Relaxed structures: W2IrRh5

In W2IrRh5, a fraction x of the W atoms was replaced by V. Every composition used one cell of 8 atoms with 2 of these sites, and the atoms and the lattice relaxed.

W2IrRh5 (Amm2), relaxed in PBEsol (our DFT code):
{"group": "Amm2", "cell": {"a": 4.338, "b": 5.441, "c": 9.442}, "sites": [["Ir", "2b", 0.5, 0, 0.167], ["Rh", "2a", 0, 0, 0.5005], ["Rh", "4d", 0, 0.2496, 0.7503], ["Rh", "4e", 0.5, 0.2497, 0.9158], ["W", "2a", 0, 0, 0.9999], ["W", "2b", 0.5, 0, 0.6653]]}

W2IrRh5 (Amm2), relaxed in MS-B86bl (VASP):
{"group": "Amm2", "cell": {"a": 4.351, "b": 5.453, "c": 9.468}, "sites": [["Ir", "2b", 0.5, 0, 0.1669], ["Rh", "2a", 0, 0, 0.5004], ["Rh", "4d", 0, 0.2498, 0.2502], ["Rh", "4e", 0.5, 0.2497, 0.9157], ["W", "2a", 0, 0, 0.0003], ["W", "2b", 0.5, 0, 0.6652]]}

W2IrRh5 (Amm2), relaxed in HSE12s (our DFT code):
{"group": "Amm2", "cell": {"a": 4.298, "b": 5.435, "c": 9.427}, "sites": [["Ir", "2b", 0.5, 0, 0.1673], ["Rh", "2a", 0, 0, 0.5006], ["Rh", "4d", 0, 0.2497, 0.2504], ["Rh", "4e", 0.5, 0.2492, 0.9158], ["W", "2a", 0, 0, 0.9998], ["W", "2b", 0.5, 0, 0.6646]]}

W2IrRh5 (Amm2), relaxed in HSE06 (our DFT code):
{"group": "Amm2", "cell": {"a": 4.315, "b": 5.449, "c": 9.453}, "sites": [["Ir", "2b", 0.5, 0, 0.1673], ["Rh", "2a", 0, 0, 0.5007], ["Rh", "4d", 0, 0.2498, 0.2504], ["Rh", "4e", 0.5, 0.2492, 0.9158], ["W", "2a", 0, 0, 0.9998], ["W", "2b", 0.5, 0, 0.6647]]}

VWIrRh5 (Amm2), relaxed in PBEsol (our DFT code):
{"group": "Amm2", "cell": {"a": 4.304, "b": 5.402, "c": 9.375}, "sites": [["Ir", "2b", 0.5, 0, 0.1656], ["Rh", "2a", 0, 0, 0.4995], ["Rh", "4d", 0, 0.2493, 0.2504], ["Rh", "4e", 0.5, 0.2484, 0.9165], ["V", "2a", 0, 0, 0.0005], ["W", "2b", 0.5, 0, 0.6655]]}

VWIrRh5 (Amm2), relaxed in MS-B86bl (VASP):
{"group": "Amm2", "cell": {"a": 4.319, "b": 5.415, "c": 9.408}, "sites": [["Ir", "2b", 0.5, 0, 0.1658], ["Rh", "2a", 0, 0, 0.4992], ["Rh", "4d", 0, 0.2489, 0.2502], ["Rh", "4e", 0.5, 0.2488, 0.9162], ["V", "2a", 0, 0, 0.0016], ["W", "2b", 0.5, 0, 0.6653]]}

VWIrRh5 (Amm2), relaxed in HSE12s (our DFT code):
{"group": "Amm2", "cell": {"a": 4.275, "b": 5.384, "c": 9.347}, "sites": [["Ir", "2b", 0.5, 0, 0.1649], ["Rh", "2a", 0, 0, 0.4995], ["Rh", "4d", 0, 0.2494, 0.2503], ["Rh", "4e", 0.5, 0.2476, 0.9166], ["V", "2a", 0, 0, 0.0017], ["W", "2b", 0.5, 0, 0.665]]}

VWIrRh5 (Amm2), relaxed in HSE06 (our DFT code):
{"group": "Amm2", "cell": {"a": 4.292, "b": 5.4, "c": 9.373}, "sites": [["Ir", "2b", 0.5, 0, 0.1653], ["Rh", "2a", 0, 0, 0.4995], ["Rh", "4d", 0, 0.2494, 0.2502], ["Rh", "4e", 0.5, 0.2477, 0.9166], ["V", "2a", 0, 0, 0.0012], ["W", "2b", 0.5, 0, 0.6652]]}

V2IrRh5 (Amm2), relaxed in PBEsol (our DFT code):
{"group": "Amm2", "cell": {"a": 4.273, "b": 5.349, "c": 9.296}, "sites": [["Ir", "2b", 0.5, 0, 0.1657], ["Rh", "2a", 0, 0, 0.5005], ["Rh", "4d", 0, 0.2486, 0.7498], ["Rh", "4e", 0.5, 0.2496, 0.9165], ["V", "2a", 0, 0, 0.0005], ["V", "2b", 0.5, 0, 0.6654]]}

V2IrRh5 (Amm2), relaxed in MS-B86bl (VASP):
{"group": "Amm2", "cell": {"a": 4.29, "b": 5.367, "c": 9.335}, "sites": [["Ir", "2b", 0.5, 0, 0.1659], ["Rh", "2a", 0, 0, 0.5001], ["Rh", "4d", 0, 0.2491, 0.7498], ["Rh", "4e", 0.5, 0.2499, 0.9164], ["V", "2a", 0, 0, 0.0019], ["V", "2b", 0.5, 0, 0.6645]]}

V2IrRh5 (Amm2), relaxed in HSE12s (our DFT code):
{"group": "Amm2", "cell": {"a": 4.243, "b": 5.325, "c": 9.274}, "sites": [["Ir", "2b", 0.5, 0, 0.1653], ["Rh", "2a", 0, 0, 0.5007], ["Rh", "4d", 0, 0.2487, 0.7499], ["Rh", "4e", 0.5, 0.2498, 0.9164], ["V", "2a", 0, 0, 0.0015], ["V", "2b", 0.5, 0, 0.6646]]}

V2IrRh5 (Amm2), relaxed in HSE06 (our DFT code):
{"group": "Amm2", "cell": {"a": 4.26, "b": 5.344, "c": 9.299}, "sites": [["Ir", "2b", 0.5, 0, 0.1656], ["Rh", "2a", 0, 0, 0.5005], ["Rh", "4d", 0, 0.2488, 0.7499], ["Rh", "4e", 0.5, 0.2499, 0.9164], ["V", "2a", 0, 0, 0.0011], ["V", "2b", 0.5, 0, 0.6649]]}
